Relaxed structures from a DFT study of H on O's site in ZrSiO4 (I41/amd)

They can include metastable forms and reference structures, such as a clean host or a free molecule. Learned potentials proposed many of the starting structures, and made any amorphous part.

A periodic cell (HO63Si16Zr16, charge +1), relaxed in r2SCAN:
96
Lattice="6.6226 -6.6226 5.988 6.6226 6.6226 5.988 -6.6226 -6.6226 5.988" pbc="T T T"
O -1.204 -1.63 2.647
O 1.205 -1.641 2.648
Si 0 -1.646 3.747
Zr 3.326 1.655 3.744
O 3.317 -2.882 4.167
O 3.3 -0.441 4.168
O -0.006 -2.873 4.807
O 0.008 -0.428 4.814
Zr 0 -4.961 5.242
Si 3.308 -1.661 5.242
O -4.573 -5.01 5.687
O -2.109 -4.961 5.655
O 2.109 -4.955 5.654
O 4.572 -5.012 5.687
O 2.094 1.658 5.663
O 4.539 1.651 5.662
O 2.089 -1.662 6.321
O 4.536 -1.665 6.306
Si -3.324 -4.97 6.735
Si 3.323 -4.971 6.734
Zr 6.623 -1.656 6.737
Si 3.316 1.654 6.733
Zr 0 -1.648 6.751
Zr 6.622 4.834 6.754
O 0 -6.174 7.145
O 6.62 -3.818 7.108
O 0 -3.733 7.164
O 6.624 0.413 7.155
O 6.62 2.834 7.156
H 6.64 -6.19 7.371
O -3.322 -6.188 7.81
O 3.311 -6.191 7.807
O -3.311 -3.748 7.805
O 3.317 -3.75 7.807
O 3.316 0.435 7.807
O 3.326 2.876 7.806
Zr -3.302 -8.279 8.234
Zr 3.301 -8.28 8.233
Si 0.001 -4.961 8.224
Zr 3.307 -1.658 8.236
Si 6.622 1.613 8.241
Si 6.623 -4.935 8.262
O -1.22 -8.261 8.645
O 1.22 -8.262 8.645
O 5.407 -1.674 8.646
O 7.84 -1.678 8.647
O -1.216 -1.608 8.692
O 1.216 -1.609 8.693
O -1.215 -4.972 9.301
O 1.216 -4.971 9.302
O 5.393 -4.98 9.294
O 7.851 -4.955 9.299
O 5.403 1.645 9.305
O 7.843 1.648 9.304
Si 0 -8.253 9.709
Zr 3.298 -4.969 9.73
Si 6.623 -1.659 9.725
Zr 3.321 1.649 9.722
Zr 9.924 1.649 9.723
Si 0 -1.611 9.772
O 3.309 -9.505 10.156
O 3.318 -7.064 10.155
O 3.301 -2.877 10.156
O 9.949 -2.876 10.155
O 3.315 -0.435 10.156
O 9.929 -0.434 10.157
O 0 -9.482 10.773
O 0 -7.057 10.801
O -0.001 -2.87 10.81
O 6.616 -2.879 10.794
O 6.624 -0.434 10.792
O -0.001 -0.418 10.911
Zr 0 -11.524 11.131
Si 3.315 -8.283 11.23
Zr 0 -4.987 11.207
Zr 6.624 -4.964 11.238
Si 3.303 -1.655 11.227
Si 9.942 -1.656 11.227
O 4.529 -4.966 11.648
O 2.084 -4.97 11.651
O 2.087 -8.289 12.295
O 4.534 -8.278 12.308
O 4.523 -1.657 12.299
O 8.72 -1.662 12.297
O 2.077 -1.647 12.302
O 11.168 -1.645 12.303
Si 3.308 -4.968 12.72
Zr 6.623 -1.644 12.707
O 6.623 -6.177 13.139
O 6.622 -3.733 13.137
O 3.306 -6.186 13.796
O 3.3 -3.747 13.793
Zr 3.316 -8.28 14.225
Si 6.623 -4.954 14.196
O 5.406 -4.953 15.277
O 7.84 -4.953 15.276

A periodic cell (HO63Si16Zr16, charge -1), relaxed in r2SCAN:
96
Lattice="6.6226 -6.6226 5.988 6.6226 6.6226 5.988 -6.6226 -6.6226 5.988" pbc="T T T"
O -1.257 -1.726 2.724
O 1.206 -1.556 2.692
Zr 3.25 1.65 3.726
Si -0.021 -1.651 3.761
O 3.283 -2.869 4.175
O 3.318 -0.435 4.167
O 0.041 -2.877 4.825
O -0.058 -0.446 4.845
Zr 0.019 -4.97 5.235
Si 3.302 -1.65 5.245
O -4.441 -4.829 5.593
O -2.044 -4.955 5.677
O 2.097 -4.979 5.675
O 4.53 -4.98 5.658
O 2.068 1.65 5.657
O 4.506 1.655 5.66
O 4.521 -1.671 6.319
O 2.083 -1.631 6.321
H -5.72 -6.295 6.616
Si 3.323 -4.965 6.744
Si -3.284 -4.941 6.723
Zr -0.014 -1.651 6.748
Si 3.292 1.656 6.729
Zr 6.61 -1.711 6.755
Zr 6.639 5.238 6.814
O 6.615 -3.935 7.148
O 0.004 -6.188 7.168
O 0.005 -3.745 7.173
O 6.613 0.431 7.174
O 6.639 2.911 7.161
O -3.317 -6.185 7.769
O 3.307 -6.172 7.834
O -3.315 -3.746 7.822
O 3.292 -3.734 7.804
O 3.308 0.436 7.805
O 3.287 2.878 7.799
Zr -3.314 -8.278 8.227
Zr 3.314 -8.268 8.24
Si 6.487 -5.265 8.196
Si -0.019 -4.968 8.246
Zr 3.292 -1.654 8.246
Si 6.632 1.685 8.218
O -1.243 -1.67 8.641
O -1.227 -8.28 8.672
O 1.211 -8.274 8.675
O 5.393 -1.684 8.66
O 7.826 -1.69 8.65
O 1.198 -1.622 8.681
O 7.786 -5.09 9.278
O -1.254 -4.978 9.297
O 1.197 -4.962 9.319
O 5.413 1.673 9.304
O 7.848 1.659 9.308
O 5.353 -4.896 9.383
Si -0.043 -1.665 9.738
Si 6.615 -1.671 9.732
Zr 3.333 1.677 9.72
Zr 9.946 1.654 9.745
Si -0.008 -8.27 9.752
Zr 3.296 -4.955 9.757
O 3.313 -9.48 10.14
O 3.294 -7.047 10.177
O 3.302 -2.86 10.15
O 9.923 -2.876 10.174
O 3.308 -0.423 10.176
O 9.917 -0.443 10.15
O -0.001 -9.497 10.822
O -0.015 -7.06 10.83
O -0.033 -2.875 10.791
O 6.639 -2.871 10.818
O -0.131 -0.417 10.775
O 6.622 -0.438 10.789
Zr 0.065 -11.612 11.242
Si 3.297 -8.278 11.23
Zr 6.593 -4.961 11.203
Si 3.313 -1.657 11.238
Si 9.936 -1.648 11.242
Zr -0.022 -4.923 11.255
O 2.081 -4.965 11.665
O 4.518 -4.952 11.691
O 2.078 -8.295 12.305
O 4.516 -8.295 12.302
O 2.116 -1.717 12.317
O 4.546 -1.659 12.298
O 8.709 -1.646 12.308
O 11.143 -1.603 12.325
Si 3.291 -4.962 12.744
Zr 6.627 -1.656 12.734
O 6.608 -6.186 13.155
O 6.631 -3.74 13.156
O 3.294 -6.193 13.803
O 3.3 -3.748 13.821
Zr 3.296 -8.281 14.227
Si 6.617 -4.963 14.222
O 7.847 -4.977 15.285
O 5.394 -4.948 15.284

A periodic cell (HO63Si16Zr16, charge -3), relaxed in r2SCAN:
96
Lattice="6.6226 -6.6226 5.988 6.6226 6.6226 5.988 -6.6226 -6.6226 5.988" pbc="T T T"
H 1.014 0.561 0.916
O -1.267 -1.701 2.749
O 1.279 -1.695 2.768
Si 0 -1.654 3.75
Zr 3.256 1.656 3.733
O 3.317 -2.869 4.165
O 3.327 -0.43 4.174
O 0 -2.879 4.836
O -0.017 -0.454 4.846
Zr 0.004 -4.968 5.224
Si 3.317 -1.653 5.235
O 4.457 -4.904 5.601
O -4.434 -4.831 5.572
O 4.505 1.637 5.644
O -2.046 -4.965 5.681
O 2.061 -4.968 5.679
O 2.075 1.661 5.677
O 2.091 -1.651 6.3
O 4.52 -1.674 6.323
Si 3.303 -4.953 6.731
Si -3.294 -4.94 6.72
Zr 6.617 -1.776 6.749
Zr -0.005 -1.652 6.739
Si 3.309 1.655 6.727
Zr 6.62 5.6 6.907
O 0.003 -6.196 7.145
O 6.612 2.817 7.114
O 6.646 -3.887 7.191
O -0.001 -3.75 7.183
O 6.62 0.347 7.209
O -3.303 -6.171 7.782
O 3.294 -6.168 7.808
O -3.305 -3.735 7.81
O 3.297 -3.732 7.803
O 3.33 0.428 7.79
O 3.313 2.878 7.791
Si 6.557 -5.351 8.13
Zr -3.337 -8.272 8.22
Zr 3.333 -8.267 8.223
Si -0.009 -4.989 8.244
Zr 3.3 -1.651 8.238
Si 6.623 1.638 8.2
O -1.226 -1.628 8.64
O 1.217 -1.631 8.635
O -1.221 -8.277 8.661
O 1.218 -8.283 8.671
O 5.393 -1.714 8.671
O 7.847 -1.709 8.67
O -1.255 -5.028 9.271
O 1.233 -5.025 9.279
O 7.817 -5.004 9.325
O 5.38 -4.942 9.347
O 5.409 1.65 9.304
O 7.841 1.652 9.301
Zr 3.327 -4.959 9.736
Si -0.003 -1.696 9.731
Si 6.62 -1.68 9.73
Zr 3.313 1.678 9.714
Zr 9.939 1.672 9.726
Si -0.006 -8.269 9.75
O 3.322 -9.479 10.136
O 9.907 -0.43 10.146
O 3.297 -7.048 10.169
O 3.274 -2.857 10.163
O 9.956 -2.861 10.172
O 3.324 -0.425 10.154
O -0.006 -3.01 10.61
O -0.026 -9.484 10.824
O -0.001 -7.055 10.818
O 6.625 -2.868 10.827
O 0.005 -0.45 10.755
O 6.621 -0.441 10.777
Si 3.303 -8.277 11.222
Zr 6.614 -4.966 11.168
Si 3.292 -1.637 11.241
Si 9.94 -1.633 11.242
Zr -0.003 -11.654 11.285
Zr -0.011 -4.926 11.259
O 2.102 -4.981 11.645
O 4.532 -4.955 11.671
O 2.093 -8.303 12.303
O 4.522 -8.285 12.294
O 4.543 -1.664 12.282
O 8.693 -1.66 12.288
O 2.109 -1.609 12.33
O 11.123 -1.56 12.331
Si 3.304 -4.967 12.724
Zr 6.619 -1.665 12.736
O 6.613 -6.191 13.132
O 6.62 -3.744 13.155
O 3.295 -6.197 13.783
O 3.315 -3.751 13.796
Zr 3.313 -8.276 14.227
Si 6.626 -4.978 14.214
O 7.88 -4.997 15.231
O 5.387 -4.986 15.257

A periodic cell (HO63Si16Zr16, charge -2, atomic moments summing to 0.6 μB), relaxed in r2SCAN:
96
Lattice="6.6226 -6.6226 5.988 6.6226 6.6226 5.988 -6.6226 -6.6226 5.988" pbc="T T T"
O -1.256 -1.696 2.748
O 1.251 -1.636 2.75
Zr 3.27 1.653 3.728
Si -0.006 -1.663 3.77
O 3.312 -2.873 4.17
O 3.329 -0.434 4.168
O 0.015 -2.887 4.84
O -0.029 -0.451 4.849
Zr 0.014 -4.976 5.228
Si 3.316 -1.653 5.237
O 4.496 -4.95 5.627
O -4.433 -4.821 5.578
O 4.507 1.638 5.646
O -2.041 -4.964 5.676
O 2.082 -4.973 5.675
O 2.075 1.659 5.664
O 4.526 -1.672 6.32
O 2.092 -1.644 6.305
H -5.677 -6.11 6.744
Si 3.315 -4.959 6.736
Si -3.285 -4.938 6.718
Zr -0.004 -1.657 6.742
Zr 6.617 -1.741 6.749
Si 3.305 1.656 6.725
Zr 6.624 5.529 6.893
O 0.008 -6.198 7.145
O 6.617 2.864 7.127
O 6.612 -3.932 7.165
O 0.004 -3.753 7.183
O 6.622 0.382 7.197
O -3.316 -6.176 7.772
O 3.312 -6.171 7.818
O -3.301 -3.739 7.815
O 3.3 -3.734 7.802
O 3.32 0.434 7.795
O 3.308 2.878 7.792
Zr -3.327 -8.274 8.222
Zr 3.325 -8.268 8.231
Si 6.539 -5.308 8.178
Si -0.008 -4.99 8.242
Zr 3.299 -1.653 8.239
Si 6.628 1.668 8.203
O -1.228 -1.634 8.634
O 1.214 -1.626 8.64
O -1.221 -8.279 8.664
O 1.217 -8.281 8.671
O 5.397 -1.707 8.663
O 7.839 -1.712 8.656
O -1.253 -5.032 9.275
O 1.224 -5.023 9.29
O 7.813 -5.047 9.301
O 5.415 1.66 9.303
O 7.846 1.661 9.302
O 5.373 -4.927 9.365
Si -0.005 -8.273 9.75
Zr 3.31 -4.955 9.744
Si -0.011 -1.695 9.725
Si 6.621 -1.683 9.727
Zr 3.33 1.679 9.715
Zr 9.939 1.663 9.734
O 3.324 -9.478 10.135
O 9.911 -0.437 10.145
O 3.295 -7.047 10.172
O 3.277 -2.856 10.161
O 9.954 -2.868 10.173
O 3.319 -0.422 10.159
O -0.014 -2.989 10.637
O -0.012 -9.499 10.819
O -0.005 -7.066 10.828
O 6.635 -2.874 10.822
O -0.026 -0.449 10.754
O 6.626 -0.445 10.777
Zr 0.034 -11.636 11.249
Si 3.302 -8.278 11.224
Zr 6.608 -4.967 11.186
Si 3.292 -1.64 11.241
Si 9.948 -1.639 11.241
Zr -0.013 -4.92 11.257
O 2.096 -4.976 11.652
O 4.529 -4.955 11.68
O 2.088 -8.303 12.303
O 4.521 -8.287 12.296
O 4.54 -1.664 12.288
O 8.708 -1.658 12.296
O 2.103 -1.63 12.329
O 11.141 -1.564 12.328
Si 3.299 -4.964 12.732
Zr 6.625 -1.663 12.73
O 6.616 -6.187 13.139
O 6.625 -3.744 13.153
O 3.295 -6.193 13.793
O 3.31 -3.748 13.805
Zr 3.311 -8.28 14.226
Si 6.625 -4.972 14.215
O 5.395 -4.974 15.269
O 7.865 -4.985 15.257

A periodic cell (HO63Si16Zr16, atomic moments summing to 0.7 μB), relaxed in r2SCAN:
96
Lattice="6.6226 -6.6226 5.988 6.6226 6.6226 5.988 -6.6226 -6.6226 5.988" pbc="T T T"
O -1.218 -1.624 2.642
O 1.218 -1.616 2.643
Si 0 -1.627 3.717
Zr 3.316 1.659 3.749
O 3.31 -2.878 4.165
O 3.314 -0.436 4.168
O 0.003 -2.858 4.786
O -0.005 -0.414 4.798
Zr 0 -4.954 5.232
Si 3.313 -1.658 5.237
O -4.534 -5.002 5.662
O -2.091 -4.96 5.666
O 2.093 -4.966 5.665
O 4.538 -5.002 5.663
O 2.099 1.655 5.684
O 4.539 1.653 5.662
O 2.091 -1.651 6.306
O 4.534 -1.667 6.309
Si -3.317 -4.969 6.734
Si 3.319 -4.969 6.734
Zr 6.624 -1.694 6.733
Zr 0 -1.647 6.718
Si 3.325 1.654 6.741
Zr 6.624 4.883 6.663
O 0 -6.174 7.148
O 6.625 -3.847 7.136
O 0.002 -3.735 7.152
O 6.623 0.396 7.168
O 6.625 2.83 7.153
H 6.601 -6.209 7.539
O -3.329 -6.185 7.812
O 3.334 -6.181 7.816
O -3.313 -3.747 7.803
O 3.309 -3.745 7.801
O 3.338 0.431 7.807
O 3.333 2.878 7.808
Zr -3.313 -8.276 8.228
Zr 3.315 -8.275 8.231
Si 0 -4.957 8.223
Zr 3.311 -1.659 8.231
Si 6.624 1.617 8.235
Si 6.617 -4.943 8.321
O -1.22 -8.267 8.654
O 1.221 -8.264 8.655
O 5.407 -1.688 8.656
O 7.839 -1.687 8.655
O -1.221 -1.643 8.652
O 1.22 -1.639 8.651
O -1.22 -4.968 9.294
O 1.22 -4.97 9.293
O 5.405 1.646 9.305
O 7.843 1.646 9.306
O 5.386 -4.866 9.37
O 7.856 -4.886 9.363
Si 0 -8.263 9.724
Zr 3.305 -4.963 9.742
Si 0 -1.654 9.721
Si 6.623 -1.657 9.733
Zr 9.933 1.65 9.729
Zr 3.315 1.651 9.73
O 3.329 -0.437 10.148
O 9.919 -0.439 10.146
O 3.311 -9.5 10.152
O 3.315 -7.057 10.158
O 3.298 -2.872 10.153
O 9.945 -2.874 10.155
O 0 -9.47 10.806
O -0.001 -7.051 10.8
O 0 -2.903 10.768
O 6.627 -2.853 10.83
O -0.002 -0.461 10.832
O 6.623 -0.423 10.789
Zr 0.002 -11.579 11.141
Si 3.31 -8.281 11.225
Zr 0.001 -4.994 11.215
Si 3.316 -1.652 11.222
Si 9.93 -1.652 11.222
Zr 6.621 -4.944 11.256
O 2.083 -4.97 11.651
O 4.524 -4.965 11.676
O 2.089 -8.289 12.295
O 4.531 -8.28 12.295
O 2.093 -1.651 12.287
O 4.532 -1.652 12.298
O 8.716 -1.648 12.301
O 11.154 -1.649 12.288
Si 3.297 -4.969 12.731
Zr 6.623 -1.641 12.721
O 6.622 -6.185 13.131
O 6.625 -3.738 13.15
O 3.286 -6.193 13.795
O 3.288 -3.746 13.799
Zr 3.311 -8.283 14.217
Si 6.623 -4.97 14.202
O 5.387 -4.984 15.248
O 7.86 -4.985 15.248

A periodic cell (HO63Si16Zr16, charge -1), relaxed in r2SCAN:
96
Lattice="6.6226 -6.6226 5.988 6.6226 6.6226 5.988 -6.6226 -6.6226 5.988" pbc="T T T"
H -0.092 -0.206 2.396
O 1.26 -1.847 2.747
O -1.315 -1.909 2.76
Si -0.029 -1.7 3.741
Zr 3.278 1.637 3.736
O 3.346 -2.909 4.196
O 3.289 -0.464 4.172
O -0.035 -0.473 4.813
O -0.007 -2.892 4.866
Zr -0.017 -4.97 5.244
Si 3.3 -1.677 5.251
O 2.059 1.633 5.646
O -4.54 -5.011 5.674
O -2.108 -4.973 5.67
O 2.069 -4.99 5.67
O 4.509 -5.003 5.674
O 4.496 1.635 5.663
O 2.076 -1.675 6.318
O 4.511 -1.66 6.33
Si -3.324 -4.986 6.744
Si 3.29 -4.988 6.741
Zr -0.019 -1.662 6.749
Si 3.276 1.634 6.727
Zr 6.603 -1.671 6.754
Zr 6.603 5.231 6.885
O 6.611 2.902 7.135
O -0.022 -6.201 7.158
O -0.017 -3.757 7.191
O 6.607 -3.779 7.166
O 6.604 0.444 7.177
O -3.317 -6.209 7.815
O 3.302 -6.207 7.815
O -3.326 -3.759 7.81
O 3.278 -3.763 7.807
O 3.286 0.417 7.804
O 3.259 2.853 7.799
Si 6.602 -5.18 8.096
Si -0.019 -4.99 8.247
Zr 3.284 -1.671 8.244
Si 6.605 1.696 8.22
Zr -3.322 -8.313 8.251
Zr 3.282 -8.316 8.252
O -1.234 -8.281 8.661
O 1.195 -8.273 8.663
O 5.379 -1.669 8.668
O 7.828 -1.664 8.668
O -1.238 -1.619 8.671
O 1.198 -1.618 8.672
O 5.381 -4.99 9.249
O 7.826 -5.024 9.244
O -1.249 -5.004 9.302
O 1.214 -5.01 9.299
O 5.384 1.665 9.305
O 7.825 1.664 9.307
Si -0.021 -8.261 9.743
Zr 3.308 -4.984 9.731
Si 6.604 -1.673 9.731
Zr 3.291 1.638 9.726
Zr 9.922 1.64 9.733
Si -0.019 -1.655 9.761
O 3.217 -9.535 10.187
O 3.305 -7.088 10.161
O 3.261 -2.885 10.171
O 9.943 -2.885 10.175
O 3.297 -0.447 10.163
O 9.916 -0.448 10.163
O -0.02 -2.925 10.733
O -0.016 -9.481 10.812
O -0.022 -7.049 10.817
O 6.609 -2.893 10.798
O 6.6 -0.453 10.805
O -0.019 -0.44 10.857
Zr -0.016 -11.575 11.248
Si 3.282 -8.301 11.24
Zr 6.602 -4.994 11.157
Zr -0.017 -4.926 11.25
Si 3.266 -1.661 11.243
Si 9.941 -1.66 11.246
O 2.09 -4.991 11.65
O 4.527 -4.981 11.638
O 2.072 -8.275 12.319
O 4.507 -8.312 12.306
O 4.501 -1.682 12.3
O 8.707 -1.676 12.303
O 2.053 -1.609 12.33
O 11.157 -1.608 12.332
Si 3.307 -4.985 12.718
Zr 6.603 -1.676 12.723
O 6.603 -6.191 13.125
O 6.609 -3.752 13.146
O 3.302 -6.203 13.794
O 3.315 -3.768 13.791
Zr 3.301 -8.29 14.233
Si 6.605 -4.98 14.209
O 5.38 -4.987 15.277
O 7.83 -4.993 15.279

A periodic cell (HO167Si42Zr42, charge +1), relaxed in r2SCAN:
252
Lattice="-13.2452 0 5.988 -6.6226 -13.2452 0 3.3113 3.3113 14.9701" pbc="T T T"
O -4.539 -8.286 0.32
Si -3.309 -4.97 0.746
O -6.623 -10.437 1.12
H -6.614 -12.794 1.393
O -9.929 -12.812 1.821
O -3.316 -6.191 1.817
O -3.299 -3.749 1.818
Si -6.623 -4.964 2.246
Zr -3.327 -1.659 2.25
Si -6.621 -11.553 2.274
O -1.205 -1.626 2.645
O -7.837 -8.3 2.659
O -5.408 -8.302 2.659
O -5.408 -1.657 2.671
O -12.028 -11.592 3.318
O -7.85 -11.594 3.308
O -7.842 -4.967 3.317
O -5.402 -4.966 3.314
Zr -9.95 -11.59 3.745
Si -6.623 -8.287 3.74
Zr -9.932 -4.971 3.742
Zr -3.315 -4.971 3.741
Si -6.629 -1.659 3.743
O -9.933 -9.501 4.162
O -9.933 -7.063 4.164
O -3.316 -7.063 4.16
O -9.942 -2.875 4.174
O -3.301 -2.873 4.159
O -3.308 -0.437 4.162
O -13.249 -9.511 4.813
O -6.624 -9.508 4.812
O -13.247 -7.075 4.808
O -6.623 -7.066 4.807
O -6.627 -2.878 4.815
O -6.629 -0.44 4.816
O 0.003 -0.427 4.814
Zr -13.25 -11.599 5.242
Si -9.934 -8.282 5.237
Zr -13.245 -5.005 5.217
Zr -6.623 -4.97 5.237
Si -9.939 -1.655 5.245
Si -3.308 -1.656 5.237
Zr -6.621 -11.589 5.268
O -17.821 -11.632 5.686
O -15.36 -11.591 5.655
O -11.157 -11.592 5.663
O -8.715 -11.589 5.661
O -11.161 -4.972 5.665
O -8.719 -4.97 5.661
O -4.531 -4.963 5.657
O -2.091 -4.964 5.656
O -15.341 -8.286 6.311
O -11.155 -8.284 6.308
O -8.714 -8.281 6.309
O -4.533 -8.282 6.306
O -8.722 -1.657 6.319
O -4.529 -1.657 6.307
O -2.088 -1.653 6.308
O -11.167 -1.649 6.317
Si -16.573 -11.596 6.734
Si -9.935 -11.589 6.734
Zr -13.245 -8.301 6.734
Zr -6.624 -8.279 6.737
Si -9.938 -4.97 6.735
Si -3.31 -4.963 6.729
Zr -6.62 -1.662 6.736
Zr -13.245 -1.794 6.752
O -13.251 -10.382 7.159
O -6.616 -10.372 7.167
O -13.246 -6.211 7.152
O -6.624 -6.189 7.155
O -13.245 -3.788 7.16
O -6.626 -3.751 7.157
O -6.629 0.43 7.159
O 0.007 0.437 7.167
O -16.564 -10.375 7.803
O -9.933 -10.371 7.808
O -9.934 -6.188 7.808
O -3.311 -6.183 7.799
O -9.945 -3.747 7.805
O -3.31 -3.743 7.803
O -9.943 0.432 7.81
O -3.31 0.437 7.806
Si -13.244 -11.599 8.235
Zr -16.554 -8.283 8.231
Zr -9.935 -8.281 8.233
Zr -3.31 -8.275 8.217
Si -13.245 -5.015 8.241
Si -6.624 -4.97 8.23
Zr -9.918 -1.659 8.238
Zr -3.309 -1.651 8.233
Si 0.007 1.655 8.244
O -12.041 -1.629 8.633
O -14.466 -8.289 8.656
O -12.027 -8.288 8.655
O -7.842 -8.279 8.656
O -5.403 -8.277 8.656
O -7.839 -1.657 8.66
O -5.402 -1.656 8.655
O -1.216 -1.653 8.659
O -18.64 -11.588 9.3
O -14.464 -11.596 9.306
O -12.025 -11.594 9.305
O -14.466 -4.985 9.301
O -12.024 -4.983 9.303
O -7.844 -4.968 9.302
O -5.404 -4.968 9.301
O -1.214 1.656 9.311
O 1.225 1.657 9.321
Zr -16.539 -11.591 9.736
Zr -9.931 -11.587 9.73
Si -13.245 -8.287 9.73
Si -6.623 -8.277 9.728
Zr -9.929 -4.971 9.73
Zr -3.31 -4.953 9.714
Si -6.617 -1.655 9.732
Si 0.003 -1.652 9.733
Si -13.245 -1.644 9.732
O -3.31 -7.045 10.139
O -9.943 -2.874 10.15
O -16.556 -9.501 10.151
O -9.934 -9.497 10.155
O -9.935 -7.059 10.154
O -3.311 -2.867 10.152
O -9.938 -0.438 10.152
O -3.31 -0.429 10.154
O -13.244 -9.502 10.806
O -6.621 -9.495 10.807
O -13.244 -7.063 10.798
O -6.624 -7.058 10.802
O -13.246 -2.873 10.788
O -6.621 -2.875 10.803
O -6.62 -0.437 10.805
O 0.008 -0.434 10.809
Si -16.557 -8.281 11.223
Si -9.937 -8.278 11.226
Si -3.311 -8.264 11.198
Zr -13.244 -4.972 11.229
Zr -6.623 -4.965 11.222
Si -9.935 -1.657 11.227
Si -3.311 -1.648 11.226
Zr -6.619 1.652 11.233
Zr 0.002 1.656 11.237
O -11.152 -4.964 11.648
O -4.531 -4.947 11.642
O -2.089 -4.947 11.642
O -17.774 -11.593 11.653
O -15.337 -11.592 11.654
O -8.712 -4.966 11.651
O -4.528 1.66 11.654
O -2.086 1.661 11.656
O 2.097 1.706 11.694
O -15.337 -8.279 12.295
O -11.152 -8.278 12.302
O -8.714 -8.277 12.298
O -4.526 -8.261 12.284
O -11.155 -1.655 12.299
O -8.716 -1.657 12.299
O -4.53 -1.65 12.301
O -2.091 -1.649 12.3
Zr -13.243 -8.28 12.723
Zr -6.638 -8.281 12.715
Si -9.933 -4.964 12.723
Si -3.31 -4.927 12.706
Zr -13.244 -1.657 12.732
Zr -6.622 -1.656 12.726
Zr -0.002 -1.658 12.724
Si -9.932 1.654 12.73
Si -3.308 1.663 12.725
O -13.244 -6.185 13.143
O -6.621 -3.751 13.147
O -13.243 -3.746 13.141
O -13.25 -10.372 13.156
O -6.623 -10.367 13.158
O -6.605 -6.195 13.152
O -6.627 0.436 13.155
O 0.008 0.437 13.157
O -16.556 -10.37 13.8
O -9.929 -10.365 13.8
O -9.93 -6.184 13.796
O -3.311 -6.159 13.771
O -9.933 -3.745 13.796
O -3.309 -3.731 13.8
O -9.932 0.438 13.805
O -3.309 0.445 13.799
Zr -3.311 -8.201 14.122
Zr -9.931 -8.275 14.221
Si -13.242 -4.966 14.216
Si -6.618 -4.97 14.219
Zr -9.932 -1.652 14.223
Zr -3.313 -1.64 14.22
Si -6.627 1.655 14.229
Si 0.005 1.657 14.228
O -14.463 -8.277 14.644
O -12.022 -8.278 14.646
O -7.819 -8.273 14.637
O -12.023 -1.653 14.648
O -7.842 -1.655 14.648
O -5.402 -1.653 14.648
O -1.217 -1.655 14.644
O -5.358 -8.321 14.669
O -14.462 -4.964 15.288
O -12.024 -4.965 15.29
O -7.836 -4.968 15.293
O -5.394 -4.973 15.29
O -7.846 1.655 15.309
O -5.405 1.656 15.299
O -1.212 1.655 15.302
O 1.232 1.663 15.301
Si -13.243 -8.278 15.716
Si -6.607 -8.283 15.716
Zr -9.933 -4.964 15.714
Zr -3.311 -4.947 15.719
Si -6.622 -1.655 15.721
Zr -9.933 1.663 15.732
Zr -3.316 1.659 15.718
O -16.556 -9.488 16.133
O -9.927 -9.497 16.141
O -9.928 -7.059 16.139
O -9.932 -2.871 16.142
O -3.31 -2.877 16.146
O -3.311 -0.435 16.142
O -9.933 -0.424 16.16
O -13.245 -9.496 16.794
O -13.244 -7.058 16.79
O -6.613 -7.062 16.786
O -13.243 -2.873 16.792
O -6.618 -2.877 16.79
O -6.63 -0.437 16.797
Si -9.932 -8.277 17.212
Zr -13.243 -4.965 17.208
Zr -6.625 -4.967 17.213
Si -9.933 -1.655 17.216
Zr -6.626 1.655 17.222
O -11.155 -4.978 17.637
O -8.714 -4.976 17.637
O -4.536 1.656 17.641
O -8.719 1.705 17.682
O -15.342 -8.262 18.272
O -11.153 -8.28 18.285
O -11.151 -1.661 18.292
O -8.716 -1.663 18.292
Zr -13.231 -8.283 18.702
Si -9.935 -4.984 18.706
Si -9.934 1.701 18.762
O -13.262 -6.197 19.14
O -13.243 -3.752 19.136
O -6.622 2.877 19.144
O -9.934 0.442 19.8
O -9.934 2.896 19.901
Si -13.249 -4.972 20.207
O -12.019 -1.661 20.634
